Relaxed structures: In3Te4

In In3Te4, one In atom in 12 (site 1 of 2) was replaced by Al, Ga or Sn. All runs used one cell of 28 atoms, in which the atoms and the lattice relaxed.

In3Te4 (R-3m), relaxed in r2SCAN+D3(BJ) (our DFT code):
{"group": "R-3m", "cell": {"a": 4.284, "c": 40.864}, "sites": [["In", "3a", 0, 0, 0], ["In", "6c", 0, 0, 0.4258], ["Te", "6c", 0, 0, 0.128], ["Te", "6c", 0, 0, 0.2907]]}

In3Te4 (R-3m), relaxed in optPBE-vdW (VASP):
{"group": "R-3m", "cell": {"a": 4.381, "c": 41.294}, "sites": [["In", "3a", 0, 0, 0], ["In", "6c", 0, 0, 0.4267], ["Te", "6c", 0, 0, 0.1293], ["Te", "6c", 0, 0, 0.2902]]}

Al substituting for In (site 1 of 2) in In3Te4 (R-3m), 1 in 12, relaxed in r2SCAN+D3(BJ) (our DFT code):
{"group": "R-3m", "cell": {"a": 8.536, "c": 40.745}, "sites": [["Al", "3a", 0, 0, 0], ["In", "6c", 0, 0, 0.4248], ["In", "9e", 0, 0.5, 0], ["In", "18h", 0.0023, 0.5012, 0.5746], ["Te", "6c", 0, 0, 0.1287], ["Te", "6c", 0, 0, 0.2906], ["Te", "18h", 0.0012, 0.5006, 0.1273], ["Te", "18h", 0.0159, 0.508, 0.7075]]}

Al substituting for In (site 1 of 2) in In3Te4 (R-3m), 1 in 12, relaxed in rVV10 (our DFT code):
{"group": "R-3m", "cell": {"a": 8.754, "c": 40.504}, "sites": [["Al", "3a", 0, 0, 0], ["In", "6c", 0, 0, 0.427], ["In", "9e", 0, 0.5, 0], ["In", "18h", 0.0023, 0.5012, 0.5721], ["Te", "6c", 0, 0, 0.1325], ["Te", "6c", 0, 0, 0.2893], ["Te", "18h", 0.0017, 0.5008, 0.1308], ["Te", "18h", 0.0181, 0.509, 0.7084]]}

Al substituting for In (site 1 of 2) in In3Te4 (R-3m), 1 in 12, relaxed in optPBE-vdW (VASP):
{"group": "R-3m", "cell": {"a": 8.727, "c": 41.176}, "sites": [["Al", "3a", 0, 0, 0], ["In", "6c", 0, 0, 0.4259], ["In", "9e", 0, 0.5, 0], ["In", "18h", 0.0028, 0.5014, 0.5736], ["Te", "6c", 0, 0, 0.1303], ["Te", "6c", 0, 0, 0.29], ["Te", "18h", 0.001, 0.5005, 0.1286], ["Te", "18h", 0.0187, 0.5093, 0.7077]]}

Al substituting for In (site 1 of 2) in In3Te4 (R-3m), 1 in 12, relaxed in HSE06+D3(BJ) (our DFT code):
{"group": "R-3m", "cell": {"a": 8.419, "c": 39.317}, "sites": [["Al", "3a", 0, 0, 0], ["In", "6c", 0, 0, 0.4255], ["In", "9e", 0, 0.5, 0], ["In", "18h", 0.0022, 0.5011, 0.5728], ["Te", "6c", 0, 0, 0.1318], ["Te", "6c", 0, 0, 0.2895], ["Te", "18h", 0.003, 0.5015, 0.1299], ["Te", "18h", 0.0165, 0.5082, 0.7084]]}

Ga substituting for In (site 1 of 2) in In3Te4 (R-3m), 1 in 12, relaxed in r2SCAN+D3(BJ) (our DFT code):
{"group": "R-3m", "cell": {"a": 8.528, "c": 40.802}, "sites": [["Ga", "3a", 0, 0, 0], ["In", "6c", 0, 0, 0.4228], ["In", "9e", 0, 0.5, 0], ["In", "18h", 0.0014, 0.5007, 0.574], ["Te", "6c", 0, 0, 0.1287], ["Te", "6c", 0, 0, 0.2909], ["Te", "18h", 0.0036, 0.5018, 0.1273], ["Te", "18h", 0.006, 0.503, 0.7084]]}

Ga substituting for In (site 1 of 2) in In3Te4 (R-3m), 1 in 12, relaxed in rVV10 (our DFT code):
{"group": "R-3m", "cell": {"a": 8.758, "c": 40.479}, "sites": [["Ga", "3a", 0, 0, 0], ["In", "6c", 0, 0, 0.4254], ["In", "9e", 0, 0.5, 0], ["In", "18h", 0.0013, 0.5006, 0.5717], ["Te", "6c", 0, 0, 0.1323], ["Te", "6c", 0, 0, 0.2896], ["Te", "18h", 0.0033, 0.5016, 0.131], ["Te", "18h", 0.0045, 0.5023, 0.7099]]}

Ga substituting for In (site 1 of 2) in In3Te4 (R-3m), 1 in 12, relaxed in optPBE-vdW (VASP):
{"group": "R-3m", "cell": {"a": 8.724, "c": 41.22}, "sites": [["Ga", "3a", 0, 0, 0], ["In", "6c", 0, 0, 0.4238], ["In", "9e", 0, 0.5, 0], ["In", "18h", 0.0013, 0.5006, 0.573], ["Te", "6c", 0, 0, 0.1301], ["Te", "6c", 0, 0, 0.2904], ["Te", "18h", 0.0037, 0.5018, 0.1287], ["Te", "18h", 0.005, 0.5025, 0.7091]]}

Ga substituting for In (site 1 of 2) in In3Te4 (R-3m), 1 in 12, relaxed in HSE06+D3(BJ) (our DFT code):
{"group": "R-3m", "cell": {"a": 8.414, "c": 39.379}, "sites": [["Ga", "3a", 0, 0, 0], ["In", "6c", 0, 0, 0.4242], ["In", "9e", 0, 0.5, 0], ["In", "18h", 0.0014, 0.5007, 0.5724], ["Te", "6c", 0, 0, 0.1316], ["Te", "6c", 0, 0, 0.2898], ["Te", "18h", 0.0041, 0.502, 0.1301], ["Te", "18h", 0.0068, 0.5034, 0.7093]]}

Sn substituting for In (site 1 of 2) in In3Te4 (R-3m), 1 in 12, relaxed in r2SCAN+D3(BJ) (our DFT code) (doubtful):
{"group": "R-3m", "cell": {"a": 8.574, "c": 41.042}, "sites": [["In", "6c", 0, 0, 0.426], ["In", "9e", 0, 0.5, 0], ["In", "18h", 0.0003, 0.5002, 0.4257], ["Sn", "3a", 0, 0, 0], ["Te", "6c", 0, 0, 0.1276], ["Te", "6c", 0, 0, 0.2908], ["Te", "18h", 0.0007, 0.5003, 0.8722], ["Te", "18h", 0.0034, 0.5017, 0.2902]]}

Sn substituting for In (site 1 of 2) in In3Te4 (R-3m), 1 in 12, relaxed in rVV10 (our DFT code):
{"group": "R-3m", "cell": {"a": 8.793, "c": 40.801}, "sites": [["In", "6c", 0, 0, 0.4287], ["In", "9e", 0, 0.5, 0], ["In", "18h", 0, 0.5, 0.428], ["Sn", "3a", 0, 0, 0], ["Te", "6c", 0, 0, 0.1312], ["Te", "6c", 0, 0, 0.2896], ["Te", "18h", 0.001, 0.5005, 0.8686], ["Te", "18h", 0.0033, 0.5016, 0.289]]}

Sn substituting for In (site 1 of 2) in In3Te4 (R-3m), 1 in 12, relaxed in optPBE-vdW (VASP):
{"group": "R-3m", "cell": {"a": 8.764, "c": 41.524}, "sites": [["In", "6c", 0, 0, 0.427], ["In", "9e", 0, 0.5, 0], ["In", "18h", 0.0002, 0.5001, 0.4266], ["Sn", "3a", 0, 0, 0], ["Te", "6c", 0, 0, 0.1288], ["Te", "6c", 0, 0, 0.2904], ["Te", "18h", 0.0007, 0.5004, 0.8709], ["Te", "18h", 0.0032, 0.5016, 0.2898]]}

Sn substituting for In (site 1 of 2) in In3Te4 (R-3m), 1 in 12, relaxed in HSE06+D3(BJ) (our DFT code):
{"group": "R-3m", "cell": {"a": 8.455, "c": 39.61}, "sites": [["In", "6c", 0, 0, 0.4279], ["In", "9e", 0, 0.5, 0], ["In", "18h", 0.0002, 0.5001, 0.4272], ["Sn", "3a", 0, 0, 0], ["Te", "6c", 0, 0, 0.1303], ["Te", "6c", 0, 0, 0.2899], ["Te", "18h", 0.0011, 0.5005, 0.8694], ["Te", "18h", 0.0036, 0.5018, 0.2892]]}
